Relaxed structures: Sr6Ga5N

One point defect at a time was put into Sr6Ga5N: Ga vacancy (3-fold site); Sr vacancy. The perfect cell has 24 atoms. Its lattice was held, and the atoms relaxed.

Sr6Ga5N (R-3c), relaxed in r2SCAN:
{"group": "R-3c", "cell": {"a": 7.547, "c": 40.286}, "sites": [["Ga", "12c", 0, 0, 0.1952], ["Ga", "18e", 0, 0.2067, 0.25], ["N", "6b", 0, 0, 0], ["Sr", "36f", 0.0126, 0.4451, 0.7027]]}

Sr6Ga5N (R-3c), relaxed in PBEsol:
{"group": "R-3c", "cell": {"a": 7.466, "c": 39.908}, "sites": [["Ga", "12c", 0, 0, 0.1947], ["Ga", "18e", 0, 0.2085, 0.75], ["N", "6b", 0, 0, 0], ["Sr", "36f", 0.0119, 0.4446, 0.2027]]}

Sr6Ga5N (R-3c), relaxed in r2SCAN+D3(BJ):
{"group": "R-3c", "cell": {"a": 7.498, "c": 40.018}, "sites": [["Ga", "12c", 0, 0, 0.195], ["Ga", "18e", 0, 0.2071, 0.25], ["N", "6b", 0, 0, 0], ["Sr", "36f", 0.0116, 0.4451, 0.7027]]}

A neutral Ga vacancy (3-fold site) in Sr6Ga5N (R-3c), 24-atom cell, relaxed in r2SCAN:
{"group": "R3", "cell": {"a": 7.547, "c": 40.286}, "sites": [["Ga", "3a", 0, 0, 0.195], ["Ga", "3a", 0, 0, 0.3065], ["Ga", "3a", 0, 0, 0.8056], ["Ga", "9b", 0.0009, 0.7969, 0.7505], ["Ga", "9b", 0.0025, 0.2084, 0.25], ["N", "3a", 0, 0, 0.0004], ["N", "3a", 0, 0, 0.4998], ["Sr", "9b", 0.0126, 0.5689, 0.2021], ["Sr", "9b", 0.0147, 0.4319, 0.7033], ["Sr", "9b", 0.1083, 0.7543, 0.6292], ["Sr", "9b", 0.1095, 0.346, 0.131]]}

A neutral Ga vacancy (3-fold site) in Sr6Ga5N (R-3c), 24-atom cell, relaxed in PBEsol:
{"group": "R3", "cell": {"a": 7.466, "c": 39.908}, "sites": [["Ga", "3a", 0, 0, 0.1941], ["Ga", "3a", 0, 0, 0.6932], ["Ga", "3a", 0, 0, 0.8055], ["Ga", "9b", 0.1255, 0.4563, 0.4166], ["Ga", "9b", 0.1281, 0.6671, 0.9164], ["N", "3a", 0, 0, 0.5002], ["N", "3a", 0, 0, 0.9996], ["Sr", "9b", 0.0119, 0.4434, 0.2025], ["Sr", "9b", 0.0195, 0.5784, 0.704], ["Sr", "9b", 0.0981, 0.347, 0.6301], ["Sr", "9b", 0.1104, 0.7652, 0.1312]]}

A neutral Ga vacancy (3-fold site) in Sr6Ga5N (R-3c), 24-atom cell, relaxed in r2SCAN+D3(BJ):
{"group": "R3", "cell": {"a": 7.498, "c": 40.018}, "sites": [["Ga", "3a", 0, 0, 0.1948], ["Ga", "3a", 0, 0, 0.3066], ["Ga", "3a", 0, 0, 0.8057], ["Ga", "9b", 0.0006, 0.7962, 0.7505], ["Ga", "9b", 0.0026, 0.209, 0.25], ["N", "3a", 0, 0, 0.0004], ["N", "3a", 0, 0, 0.4998], ["Sr", "9b", 0.0116, 0.5678, 0.2021], ["Sr", "9b", 0.0137, 0.4315, 0.7033], ["Sr", "9b", 0.1086, 0.7558, 0.6292], ["Sr", "9b", 0.1097, 0.345, 0.1309]]}

A neutral Sr vacancy in Sr6Ga5N (R-3c), 24-atom cell, relaxed in r2SCAN:
23
Lattice="-7.547 0 0 3.7735 -6.5359 0 3.7735 2.1786 13.4285" pbc="T T T"
Ga -0.073 -4.193 1.275
Sr -5.573 -0.653 1.439
Sr -4.101 -4.409 1.452
Ga 0.833 -5.766 3.333
Ga -1.512 -4.483 3.431
Ga 0.859 -3.078 3.409
Sr -1.761 -1.617 5.043
Sr 3.314 -4.357 5.305
Sr 2.204 -0.758 5.268
Ga 0.015 -4.39 5.554
N 3.77 -2.212 6.679
Ga -0.002 -0.045 7.879
Sr 1.707 -2.821 8.116
Sr -3.305 -0.115 8.149
Sr -2.182 -3.625 8.17
Ga -0.817 1.365 9.995
Ga -0.851 -1.354 10.061
Ga 1.521 0.044 10.075
Sr 1.652 -2.837 11.88
Sr 4.105 0.182 12.148
Ga -0.16 0 12.178
Sr 5.507 -3.776 12.271
N 0.211 -4.116 13.296

A neutral Sr vacancy in Sr6Ga5N (R-3c), 24-atom cell, relaxed in PBEsol:
23
Lattice="-7.4659 0 0 3.733 -6.4657 0 3.733 2.1552 13.3025" pbc="T T T"
Ga -0.089 -4.134 1.235
Sr -4.055 -4.336 1.434
Sr -5.526 -0.639 1.432
Ga 0.836 -5.722 3.271
Ga -1.508 -4.427 3.399
Ga 0.855 -3.032 3.375
Sr -1.734 -1.596 5.011
Sr 2.182 -0.752 5.219
Sr 3.282 -4.317 5.251
Ga 0.022 -4.354 5.518
N 3.733 -2.193 6.619
Ga -0.008 -0.053 7.782
Sr 1.684 -2.802 8.041
Sr -2.157 -3.598 8.094
Sr -3.271 -0.118 8.078
Ga -0.817 1.353 9.907
Ga -0.847 -1.361 9.975
Ga 1.515 0.036 9.982
Sr 1.649 -2.8 11.767
Sr 4.065 0.187 12.024
Ga -0.158 0.001 12.097
Sr 5.441 -3.73 12.16
N 0.209 -4.059 13.173

A neutral Sr vacancy in Sr6Ga5N (R-3c), 24-atom cell, relaxed in r2SCAN+D3(BJ):
23
Lattice="-7.4978 0 0 3.7489 -6.4933 0 3.7489 2.1644 13.3393" pbc="T T T"
Ga -0.081 -4.152 1.255
Sr -4.068 -4.362 1.443
Sr -5.535 -0.654 1.433
Ga 0.832 -5.733 3.291
Ga -1.504 -4.451 3.407
Ga 0.855 -3.055 3.385
Sr -1.746 -1.602 5.007
Sr 2.184 -0.756 5.232
Sr 3.298 -4.338 5.268
Ga 0.018 -4.368 5.521
N 3.747 -2.201 6.634
Ga -0.006 -0.051 7.82
Sr -2.161 -3.605 8.117
Sr 1.691 -2.811 8.065
Sr -3.289 -0.113 8.098
Ga -0.816 1.356 9.931
Ga -0.852 -1.351 10.002
Ga 1.512 0.044 10.008
Sr 1.652 -2.815 11.8
Ga -0.154 0.002 12.11
Sr 4.074 0.18 12.063
Sr 5.463 -3.746 12.198
N 0.21 -4.086 13.211
